Relaxed structures: Cd2HgZn3Te6

In Cd2HgZn3Te6, every Cd atom was replaced by Be, Mg, Sn or Pb. Each began in the structure of Cd2HgZn3Te6, and the atoms and the lattice relaxed within its symmetry.

Be2HgZn3Te6 (P3m1), relaxed in PBEsol:
{"group": "P3m1", "cell": {"a": 4.222, "c": 20.956}, "sites": [["Be", "1a", 0, 0, 0.006], ["Be", "1b", "1/3", "2/3", 0.1577], ["Hg", "1a", 0, 0, 0.5021], ["Te", "1a", 0, 0, 0.1229], ["Te", "1a", 0, 0, 0.6337], ["Te", "1b", "1/3", "2/3", 0.273], ["Te", "1b", "1/3", "2/3", 0.9712], ["Te", "1c", "2/3", "1/3", 0.4411], ["Te", "1c", "2/3", "1/3", 0.802], ["Zn", "1b", "1/3", "2/3", 0.8462], ["Zn", "1c", "2/3", "1/3", 0.317], ["Zn", "1c", "2/3", "1/3", 0.6772]]}

Be2HgZn3Te6 (P3m1), relaxed in HSE06:
{"group": "P3m1", "cell": {"a": 4.263, "c": 21.162}, "sites": [["Be", "1a", 0, 0, 0.0068], ["Be", "1b", "1/3", "2/3", 0.1579], ["Hg", "1a", 0, 0, 0.5014], ["Te", "1a", 0, 0, 0.123], ["Te", "1a", 0, 0, 0.6327], ["Te", "1b", "1/3", "2/3", 0.2726], ["Te", "1b", "1/3", "2/3", 0.9719], ["Te", "1c", "2/3", "1/3", 0.4416], ["Te", "1c", "2/3", "1/3", 0.8018], ["Zn", "1b", "1/3", "2/3", 0.8465], ["Zn", "1c", "2/3", "1/3", 0.3169], ["Zn", "1c", "2/3", "1/3", 0.6768]]}

Mg2HgZn3Te6 (P3m1), relaxed in HSE06:
{"group": "P3m1", "cell": {"a": 4.463, "c": 21.982}, "sites": [["Hg", "1a", 0, 0, 0.5041], ["Mg", "1a", 0, 0, 0.9959], ["Mg", "1b", "1/3", "2/3", 0.1687], ["Te", "1a", 0, 0, 0.123], ["Te", "1a", 0, 0, 0.6325], ["Te", "1b", "1/3", "2/3", 0.2962], ["Te", "1b", "1/3", "2/3", 0.9504], ["Te", "1c", "2/3", "1/3", 0.4548], ["Te", "1c", "2/3", "1/3", 0.7913], ["Zn", "1b", "1/3", "2/3", 0.8291], ["Zn", "1c", "2/3", "1/3", 0.3341], ["Zn", "1c", "2/3", "1/3", 0.67]]}

Sn2HgZn3Te6 (P3m1), unstable to distortion according to a learned potential, relaxed in PBEsol:
{"group": "P3m1", "cell": {"a": 4.375, "c": 24.052}, "sites": [["Hg", "1a", 0, 0, 0.5134], ["Sn", "1a", 0, 0, 0.9849], ["Sn", "1b", "1/3", "2/3", 0.187], ["Te", "1a", 0, 0, 0.1199], ["Te", "1a", 0, 0, 0.631], ["Te", "1b", "1/3", "2/3", 0.3238], ["Te", "1b", "1/3", "2/3", 0.9186], ["Te", "1c", "2/3", "1/3", 0.468], ["Te", "1c", "2/3", "1/3", 0.7748], ["Zn", "1b", "1/3", "2/3", 0.8072], ["Zn", "1c", "2/3", "1/3", 0.3577], ["Zn", "1c", "2/3", "1/3", 0.6638]]}

Sn2HgZn3Te6 (P3m1), unstable to distortion according to a learned potential, relaxed in HSE06:
{"group": "P3m1", "cell": {"a": 4.428, "c": 24.494}, "sites": [["Hg", "1a", 0, 0, 0.5127], ["Sn", "1a", 0, 0, 0.9825], ["Sn", "1b", "1/3", "2/3", 0.1863], ["Te", "1a", 0, 0, 0.121], ["Te", "1a", 0, 0, 0.631], ["Te", "1b", "1/3", "2/3", 0.326], ["Te", "1b", "1/3", "2/3", 0.9182], ["Te", "1c", "2/3", "1/3", 0.4701], ["Te", "1c", "2/3", "1/3", 0.7747], ["Zn", "1b", "1/3", "2/3", 0.8059], ["Zn", "1c", "2/3", "1/3", 0.359], ["Zn", "1c", "2/3", "1/3", 0.6628]]}

Pb2HgZn3Te6 (P3m1), unstable to distortion according to a learned potential, relaxed in PBEsol:
{"group": "P3m1", "cell": {"a": 4.409, "c": 24.115}, "sites": [["Hg", "1a", 0, 0, 0.5134], ["Pb", "1a", 0, 0, 0.984], ["Pb", "1b", "1/3", "2/3", 0.1883], ["Te", "1a", 0, 0, 0.1195], ["Te", "1a", 0, 0, 0.6312], ["Te", "1b", "1/3", "2/3", 0.3265], ["Te", "1b", "1/3", "2/3", 0.9161], ["Te", "1c", "2/3", "1/3", 0.4695], ["Te", "1c", "2/3", "1/3", 0.7739], ["Zn", "1b", "1/3", "2/3", 0.8052], ["Zn", "1c", "2/3", "1/3", 0.3594], ["Zn", "1c", "2/3", "1/3", 0.663]]}

Pb2HgZn3Te6 (P3m1), unstable to distortion according to a learned potential, relaxed in HSE06:
{"group": "P3m1", "cell": {"a": 4.467, "c": 24.444}, "sites": [["Hg", "1a", 0, 0, 0.5126], ["Pb", "1a", 0, 0, 0.9827], ["Pb", "1b", "1/3", "2/3", 0.1875], ["Te", "1a", 0, 0, 0.1203], ["Te", "1a", 0, 0, 0.6309], ["Te", "1b", "1/3", "2/3", 0.3273], ["Te", "1b", "1/3", "2/3", 0.9166], ["Te", "1c", "2/3", "1/3", 0.4709], ["Te", "1c", "2/3", "1/3", 0.7741], ["Zn", "1b", "1/3", "2/3", 0.8048], ["Zn", "1c", "2/3", "1/3", 0.36], ["Zn", "1c", "2/3", "1/3", 0.6624]]}

Mg2HgZn3Te6 (P3m1), held on the lattice of Cd2HgZn3Te6, relaxed in r2SCAN:
{"group": "P3m1", "cell": {"a": 4.471, "c": 22.082}, "sites": [["Hg", "1a", 0, 0, 0.5048], ["Mg", "1a", 0, 0, 0.9954], ["Mg", "1b", "1/3", "2/3", 0.169], ["Te", "1a", 0, 0, 0.1226], ["Te", "1a", 0, 0, 0.6332], ["Te", "1b", "1/3", "2/3", 0.2966], ["Te", "1b", "1/3", "2/3", 0.9494], ["Te", "1c", "2/3", "1/3", 0.4544], ["Te", "1c", "2/3", "1/3", 0.7911], ["Zn", "1b", "1/3", "2/3", 0.8287], ["Zn", "1c", "2/3", "1/3", 0.3344], ["Zn", "1c", "2/3", "1/3", 0.6704]]}

Mg2HgZn3Te6 (P3m1), held on the lattice of Cd2HgZn3Te6, relaxed in PBEsol:
{"group": "P3m1", "cell": {"a": 4.432, "c": 21.862}, "sites": [["Hg", "1a", 0, 0, 0.5049], ["Mg", "1a", 0, 0, 0.9951], ["Mg", "1b", "1/3", "2/3", 0.1699], ["Te", "1a", 0, 0, 0.1227], ["Te", "1a", 0, 0, 0.6331], ["Te", "1b", "1/3", "2/3", 0.2979], ["Te", "1b", "1/3", "2/3", 0.9483], ["Te", "1c", "2/3", "1/3", 0.4551], ["Te", "1c", "2/3", "1/3", 0.7905], ["Zn", "1b", "1/3", "2/3", 0.8276], ["Zn", "1c", "2/3", "1/3", 0.335], ["Zn", "1c", "2/3", "1/3", 0.6698]]}

Mg2HgZn3Te6 (P3m1), held on the lattice of Cd2HgZn3Te6, relaxed in HSE06:
{"group": "P3m1", "cell": {"a": 4.486, "c": 22.109}, "sites": [["Hg", "1a", 0, 0, 0.504], ["Mg", "1a", 0, 0, 0.9958], ["Mg", "1b", "1/3", "2/3", 0.1687], ["Te", "1a", 0, 0, 0.123], ["Te", "1a", 0, 0, 0.6324], ["Te", "1b", "1/3", "2/3", 0.2962], ["Te", "1b", "1/3", "2/3", 0.9503], ["Te", "1c", "2/3", "1/3", 0.455], ["Te", "1c", "2/3", "1/3", 0.7912], ["Zn", "1b", "1/3", "2/3", 0.8291], ["Zn", "1c", "2/3", "1/3", 0.3343], ["Zn", "1c", "2/3", "1/3", 0.67]]}
